Relaxed structures: InGa3PAs3

One point defect at a time was put into InGa3PAs3: P vacancy; Ga vacancy (next to 4 As); As-on-In antisite. The perfect cell has 32 atoms. Its lattice was held, and the atoms relaxed.

InGa3PAs3 (Pmm2), relaxed in r2SCAN+D4:
{"group": "Pmm2", "cell": {"a": 4.032, "b": 8.058, "c": 5.705}, "sites": [["As", "1a", 0, 0, 0.7415], ["As", "2h", 0.5, 0.241, 0.2396], ["Ga", "1c", 0.5, 0, 0.4948], ["Ga", "2g", 0, 0.2487, 0.996], ["In", "1d", 0.5, 0.5, 0.5127], ["P", "1b", 0, 0.5, 0.7797]]}

A neutral P vacancy in InGa3PAs3 (Pmm2), 32-atom cell, spin-polarized, relaxed in r2SCAN:
{"group": "Fmm2", "cell": {"a": 16.172, "b": 16.195, "c": 11.46}, "sites": [["As", "8b", 0.25, 0.25, 0.1219], ["As", "8d", 0.2449, 0, 0.6165], ["As", "16e", 0.1248, 0.1234, 0.8741], ["As", "16e", 0.1289, 0.1242, 0.366], ["Ga", "8d", 0.1239, 0, 0.7495], ["Ga", "8d", 0.1309, 0, 0.239], ["Ga", "16e", 0.1232, 0.2492, 0.7488], ["Ga", "16e", 0.2493, 0.1254, 0.9945], ["In", "8c", 0, 0.0981, 0.027], ["In", "8c", 0, 0.1284, 0.5052], ["P", "4a", 0, 0, 0.6372], ["P", "8c", 0, 0.2413, 0.1357]]}

A neutral P vacancy in InGa3PAs3 (Pmm2), 32-atom cell, spin-polarized, relaxed in PBEsol:
{"group": "Fmm2", "cell": {"a": 16.142, "b": 16.163, "c": 11.42}, "sites": [["As", "8b", 0.25, 0.25, 0.1218], ["As", "8d", 0.2449, 0, 0.6169], ["As", "16e", 0.1239, 0.1232, 0.8754], ["As", "16e", 0.1286, 0.1236, 0.3647], ["Ga", "8d", 0.1235, 0, 0.7502], ["Ga", "8d", 0.128, 0, 0.2348], ["Ga", "16e", 0.123, 0.2489, 0.7491], ["Ga", "16e", 0.2494, 0.1252, 0.9942], ["In", "8c", 0, 0.0983, 0.031], ["In", "8c", 0, 0.1283, 0.5045], ["P", "4a", 0, 0, 0.6366], ["P", "8c", 0, 0.2422, 0.1359]]}

A neutral P vacancy in InGa3PAs3 (Pmm2), 32-atom cell, spin-polarized, relaxed in r2SCAN+D4:
{"group": "Fmm2", "cell": {"a": 16.117, "b": 16.129, "c": 11.41}, "sites": [["As", "8b", 0.25, 0.25, 0.1217], ["As", "8d", 0.2445, 0, 0.6167], ["As", "16e", 0.1245, 0.1232, 0.8749], ["As", "16e", 0.1288, 0.1239, 0.3652], ["Ga", "8d", 0.1236, 0, 0.7498], ["Ga", "8d", 0.1299, 0, 0.2367], ["Ga", "16e", 0.1233, 0.249, 0.749], ["Ga", "16e", 0.2494, 0.1253, 0.9943], ["In", "8c", 0, 0.0979, 0.0293], ["In", "8c", 0, 0.1285, 0.5047], ["P", "4a", 0, 0, 0.6369], ["P", "8c", 0, 0.2416, 0.1361]]}

A neutral Ga vacancy (next to 4 As) in InGa3PAs3 (Pmm2), 32-atom cell, relaxed in r2SCAN:
{"group": "Fmm2", "cell": {"a": 16.172, "b": 16.195, "c": 11.46}, "sites": [["As", "8c", 0, 0.1161, 0.4934], ["As", "8c", 0, 0.1276, 0.9909], ["As", "8d", 0.0971, 0, 0.2464], ["As", "8d", 0.1255, 0, 0.747], ["As", "16e", 0.1201, 0.2475, 0.2453], ["Ga", "4a", 0, 0, 0.8711], ["Ga", "8c", 0, 0.243, 0.3742], ["Ga", "16e", 0.1216, 0.1255, 0.6234], ["Ga", "16e", 0.1219, 0.1227, 0.1212], ["In", "8b", 0.25, 0.25, 0.3829], ["In", "8d", 0.2373, 0, 0.3804], ["P", "16e", 0.2487, 0.1239, 0.5166]]}

A neutral Ga vacancy (next to 4 As) in InGa3PAs3 (Pmm2), 32-atom cell, relaxed in PBEsol:
{"group": "Fmm2", "cell": {"a": 16.142, "b": 16.163, "c": 11.42}, "sites": [["As", "8c", 0, 0.1123, 0.4888], ["As", "8c", 0, 0.1275, 0.9918], ["As", "8d", 0.0947, 0, 0.2513], ["As", "8d", 0.1256, 0, 0.7465], ["As", "16e", 0.1198, 0.2477, 0.2447], ["Ga", "4a", 0, 0, 0.871], ["Ga", "8c", 0, 0.2427, 0.3757], ["Ga", "16e", 0.1208, 0.1253, 0.6217], ["Ga", "16e", 0.1222, 0.1213, 0.1228], ["In", "8b", 0.25, 0.25, 0.3829], ["In", "8d", 0.2374, 0, 0.3799], ["P", "16e", 0.2488, 0.1239, 0.5165]]}

A neutral Ga vacancy (next to 4 As) in InGa3PAs3 (Pmm2), 32-atom cell, relaxed in r2SCAN+D4:
{"group": "Fmm2", "cell": {"a": 16.117, "b": 16.129, "c": 11.41}, "sites": [["As", "8c", 0, 0.1151, 0.4931], ["As", "8c", 0, 0.1278, 0.9906], ["As", "8d", 0.096, 0, 0.2468], ["As", "8d", 0.1258, 0, 0.7474], ["As", "16e", 0.1201, 0.2475, 0.2452], ["Ga", "4a", 0, 0, 0.871], ["Ga", "8c", 0, 0.2425, 0.3743], ["Ga", "16e", 0.1215, 0.1254, 0.6234], ["Ga", "16e", 0.1218, 0.1225, 0.1211], ["In", "8b", 0.25, 0.25, 0.3828], ["In", "8d", 0.2367, 0, 0.3802], ["P", "16e", 0.2487, 0.1239, 0.5168]]}

A neutral As-on-In antisite in InGa3PAs3 (Pmm2), 32-atom cell, relaxed in r2SCAN:
{"group": "Fmm2", "cell": {"a": 16.172, "b": 16.195, "c": 11.46}, "sites": [["As", "4a", 0, 0, 0.1347], ["As", "8d", 0.1293, 0, 0.993], ["As", "8d", 0.1302, 0, 0.4961], ["As", "16e", 0.1294, 0.2499, 0.9945], ["As", "16e", 0.2497, 0.1251, 0.2455], ["Ga", "8b", 0.25, 0.25, 0.1219], ["Ga", "8d", 0.2488, 0, 0.1227], ["Ga", "16e", 0.1254, 0.1254, 0.8722], ["Ga", "16e", 0.1261, 0.1244, 0.3738], ["In", "4a", 0, 0, 0.6317], ["In", "8c", 0, 0.2479, 0.131], ["P", "8c", 0, 0.1232, 0.2667], ["P", "8c", 0, 0.1261, 0.7636]]}

A neutral As-on-In antisite in InGa3PAs3 (Pmm2), 32-atom cell, relaxed in PBEsol:
{"group": "Fmm2", "cell": {"a": 16.142, "b": 16.163, "c": 11.42}, "sites": [["As", "4a", 0, 0, 0.1343], ["As", "8d", 0.1285, 0, 0.9935], ["As", "8d", 0.1303, 0, 0.4962], ["As", "16e", 0.1292, 0.25, 0.4944], ["As", "16e", 0.2499, 0.1251, 0.2458], ["Ga", "8b", 0.25, 0.25, 0.122], ["Ga", "8d", 0.2486, 0, 0.1231], ["Ga", "16e", 0.1251, 0.1254, 0.8721], ["Ga", "16e", 0.126, 0.1243, 0.3736], ["In", "4a", 0, 0, 0.6315], ["In", "8c", 0, 0.2478, 0.1312], ["P", "8c", 0, 0.1229, 0.2661], ["P", "8c", 0, 0.1261, 0.7632]]}

A neutral As-on-In antisite in InGa3PAs3 (Pmm2), 32-atom cell, relaxed in r2SCAN+D4:
{"group": "Fmm2", "cell": {"a": 16.117, "b": 16.129, "c": 11.41}, "sites": [["As", "4a", 0, 0, 0.1345], ["As", "8d", 0.1293, 0, 0.9929], ["As", "8d", 0.1303, 0, 0.4961], ["As", "16e", 0.1294, 0.2499, 0.9944], ["As", "16e", 0.2497, 0.1251, 0.2455], ["Ga", "8b", 0.25, 0.25, 0.1219], ["Ga", "8d", 0.2487, 0, 0.1228], ["Ga", "16e", 0.1254, 0.1254, 0.8721], ["Ga", "16e", 0.1262, 0.1244, 0.3738], ["In", "4a", 0, 0, 0.6315], ["In", "8c", 0, 0.2477, 0.131], ["P", "8c", 0, 0.123, 0.2669], ["P", "8c", 0, 0.1261, 0.7636]]}
